Relaxed structures: SnGePb4

Hydrostatic pressure was applied to SnGePb4. The atoms and the lattice relaxed at each pressure.

SnGePb4 (P-3m1), at 1 GPa, relaxed in r2SCAN (VASP):
{"group": "P-3m1", "cell": {"a": 4.628, "c": 23.488}, "sites": [["Ge", "2d", "1/3", "2/3", 0.7301], ["Pb", "2c", 0, 0, 0.0628], ["Pb", "2c", 0, 0, 0.4373], ["Pb", "2d", "1/3", "2/3", 0.1139], ["Pb", "2d", "1/3", "2/3", 0.6138], ["Sn", "2d", "1/3", "2/3", 0.238]]}

SnGePb4 (P-3m1), at 1 GPa, relaxed in PBEsol (VASP):
{"group": "P-3m1", "cell": {"a": 4.6, "c": 23.396}, "sites": [["Ge", "2d", "1/3", "2/3", 0.7306], ["Pb", "2c", 0, 0, 0.0627], ["Pb", "2c", 0, 0, 0.4374], ["Pb", "2d", "1/3", "2/3", 0.1142], ["Pb", "2d", "1/3", "2/3", 0.6143], ["Sn", "2d", "1/3", "2/3", 0.238]]}

SnGePb4 (P-3m1), at 2 GPa, relaxed in r2SCAN (VASP):
{"group": "P-3m1", "cell": {"a": 4.588, "c": 23.337}, "sites": [["Ge", "2d", "1/3", "2/3", 0.7304], ["Pb", "2c", 0, 0, 0.0627], ["Pb", "2c", 0, 0, 0.4374], ["Pb", "2d", "1/3", "2/3", 0.114], ["Pb", "2d", "1/3", "2/3", 0.6141], ["Sn", "2d", "1/3", "2/3", 0.2379]]}

SnGePb4 (P-3m1), at 2 GPa, relaxed in PBEsol (VASP):
{"group": "P-3m1", "cell": {"a": 4.556, "c": 23.276}, "sites": [["Ge", "2d", "1/3", "2/3", 0.7307], ["Pb", "2c", 0, 0, 0.0625], ["Pb", "2c", 0, 0, 0.4375], ["Pb", "2d", "1/3", "2/3", 0.1146], ["Pb", "2d", "1/3", "2/3", 0.6146], ["Sn", "2d", "1/3", "2/3", 0.2381]]}

SnGePb4 (P-3m1), at 3 GPa, relaxed in r2SCAN (VASP):
{"group": "P-3m1", "cell": {"a": 4.551, "c": 23.213}, "sites": [["Ge", "2d", "1/3", "2/3", 0.7305], ["Pb", "2c", 0, 0, 0.0625], ["Pb", "2c", 0, 0, 0.4375], ["Pb", "2d", "1/3", "2/3", 0.1144], ["Pb", "2d", "1/3", "2/3", 0.6143], ["Sn", "2d", "1/3", "2/3", 0.238]]}

SnGePb4 (P-3m1), at 3 GPa, relaxed in PBEsol (VASP):
{"group": "P-3m1", "cell": {"a": 4.52, "c": 23.136}, "sites": [["Ge", "2d", "1/3", "2/3", 0.7308], ["Pb", "2c", 0, 0, 0.0623], ["Pb", "2c", 0, 0, 0.4378], ["Pb", "2d", "1/3", "2/3", 0.1148], ["Pb", "2d", "1/3", "2/3", 0.6148], ["Sn", "2d", "1/3", "2/3", 0.2381]]}
